Relaxed structures: Sn2S3Te

In Sn2S3Te, every Sn atom was replaced by Ti, Ge or Zr. Each began in the structure of Sn2S3Te, and the atoms and the lattice relaxed within its symmetry.

Sn2S3Te (P3m1), relaxed in rVV10 (our DFT code):
{"group": "P3m1", "cell": {"a": 3.823, "c": 12.32}, "sites": [["S", "1a", 0, 0, 0.517], ["S", "1a", 0, 0, 0.979], ["S", "1c", "2/3", "1/3", 0.7559], ["Sn", "1b", "1/3", "2/3", 0.6374], ["Sn", "1c", "2/3", "1/3", 0.0978], ["Te", "1b", "1/3", "2/3", 0.2629]]}

Ti2S3Te (P3m1), relaxed in rVV10 (our DFT code):
{"group": "P3m1", "cell": {"a": 3.526, "c": 12.257}, "sites": [["S", "1a", 0, 0, 0.5209], ["S", "1a", 0, 0, 0.9931], ["S", "1c", "2/3", "1/3", 0.7484], ["Te", "1b", "1/3", "2/3", 0.2559], ["Ti", "1b", "1/3", "2/3", 0.6354], ["Ti", "1c", "2/3", "1/3", 0.0964]]}

Ti2S3Te (P3m1), relaxed in BEEF-vdW (VASP):
{"group": "P3m1", "cell": {"a": 3.515, "c": 13.03}, "sites": [["S", "1a", 0, 0, 0.0026], ["S", "1a", 0, 0, 0.5266], ["S", "1c", "2/3", "1/3", 0.7394], ["Te", "1b", "1/3", "2/3", 0.2485], ["Ti", "1b", "1/3", "2/3", 0.6335], ["Ti", "1c", "2/3", "1/3", 0.0994]]}

Ti2S3Te (P3m1), relaxed in r2SCAN+rVV10 (our DFT code):
{"group": "P3m1", "cell": {"a": 3.491, "c": 12.296}, "sites": [["S", "1a", 0, 0, 0.5223], ["S", "1a", 0, 0, 0.995], ["S", "1c", "2/3", "1/3", 0.7466], ["Te", "1b", "1/3", "2/3", 0.2534], ["Ti", "1b", "1/3", "2/3", 0.635], ["Ti", "1c", "2/3", "1/3", 0.0977]]}

Ge2S3Te (P3m1), relaxed in rVV10 (our DFT code):
{"group": "P3m1", "cell": {"a": 3.517, "c": 12.756}, "sites": [["Ge", "1b", "1/3", "2/3", 0.6369], ["Ge", "1c", "2/3", "1/3", 0.0847], ["S", "1a", 0, 0, 0.5257], ["S", "1a", 0, 0, 0.979], ["S", "1c", "2/3", "1/3", 0.7464], ["Te", "1b", "1/3", "2/3", 0.2774]]}

Ge2S3Te (P3m1), relaxed in BEEF-vdW (VASP):
{"group": "P3m1", "cell": {"a": 3.499, "c": 13.447}, "sites": [["Ge", "1b", "1/3", "2/3", 0.6337], ["Ge", "1c", "2/3", "1/3", 0.0917], ["S", "1a", 0, 0, 0.53], ["S", "1a", 0, 0, 0.9922], ["S", "1c", "2/3", "1/3", 0.7364], ["Te", "1b", "1/3", "2/3", 0.2661]]}

Zr2S3Te (P3m1), relaxed in rVV10 (our DFT code):
{"group": "P3m1", "cell": {"a": 3.774, "c": 12.345}, "sites": [["S", "1a", 0, 0, 0.5184], ["S", "1a", 0, 0, 0.9901], ["S", "1c", "2/3", "1/3", 0.7502], ["Te", "1b", "1/3", "2/3", 0.2586], ["Zr", "1b", "1/3", "2/3", 0.6347], ["Zr", "1c", "2/3", "1/3", 0.0979]]}

Zr2S3Te (P3m1), relaxed in BEEF-vdW (VASP):
{"group": "P3m1", "cell": {"a": 3.763, "c": 13.227}, "sites": [["S", "1a", 0, 0, 0.5267], ["S", "1a", 0, 0, 0.9993], ["S", "1c", "2/3", "1/3", 0.7415], ["Te", "1b", "1/3", "2/3", 0.2486], ["Zr", "1b", "1/3", "2/3", 0.6343], ["Zr", "1c", "2/3", "1/3", 0.0996]]}

Zr2S3Te (P3m1), relaxed in r2SCAN+rVV10 (our DFT code):
{"group": "P3m1", "cell": {"a": 3.75, "c": 12.395}, "sites": [["S", "1a", 0, 0, 0.5203], ["S", "1a", 0, 0, 0.9926], ["S", "1c", "2/3", "1/3", 0.7479], ["Te", "1b", "1/3", "2/3", 0.2555], ["Zr", "1b", "1/3", "2/3", 0.6344], ["Zr", "1c", "2/3", "1/3", 0.0993]]}

Zr2S3Te (P3m1), relaxed in LDA (CP2K):
{"group": "P3m1", "cell": {"a": 3.65, "c": 12.054}, "sites": [["S", "1a", 0, 0, 0.5167], ["S", "1a", 0, 0, 0.9868], ["S", "1c", "2/3", "1/3", 0.7532], ["Te", "1b", "1/3", "2/3", 0.2604], ["Zr", "1b", "1/3", "2/3", 0.6355], ["Zr", "1c", "2/3", "1/3", 0.0975]]}

Zr2S3Te (P3m1), held on the lattice of Sn2S3Te, relaxed in rVV10 (our DFT code):
{"group": "P3m1", "cell": {"a": 3.823, "c": 12.319}, "sites": [["S", "1a", 0, 0, 0.5202], ["S", "1a", 0, 0, 0.9918], ["S", "1c", "2/3", "1/3", 0.7487], ["Te", "1b", "1/3", "2/3", 0.257], ["Zr", "1b", "1/3", "2/3", 0.6347], ["Zr", "1c", "2/3", "1/3", 0.0977]]}

Zr2S3Te (P3m1), held on the lattice of Sn2S3Te, relaxed in BEEF-vdW (VASP) (doubtful: it relaxed to a cell whose proportions differ from the given one's by over 8%):
{"group": "P3m1", "cell": {"a": 3.815, "c": 13.339}, "sites": [["S", "1a", 0, 0, 0.0019], ["S", "1a", 0, 0, 0.5297], ["S", "1c", "2/3", "1/3", 0.7392], ["Te", "1b", "1/3", "2/3", 0.2455], ["Zr", "1b", "1/3", "2/3", 0.6346], ["Zr", "1c", "2/3", "1/3", 0.0992]]}

Zr2S3Te (P3m1), held on the lattice of Sn2S3Te, relaxed in r2SCAN+rVV10 (our DFT code):
{"group": "P3m1", "cell": {"a": 3.761, "c": 12.397}, "sites": [["S", "1a", 0, 0, 0.5207], ["S", "1a", 0, 0, 0.9931], ["S", "1c", "2/3", "1/3", 0.7475], ["Te", "1b", "1/3", "2/3", 0.2552], ["Zr", "1b", "1/3", "2/3", 0.6343], ["Zr", "1c", "2/3", "1/3", 0.0993]]}
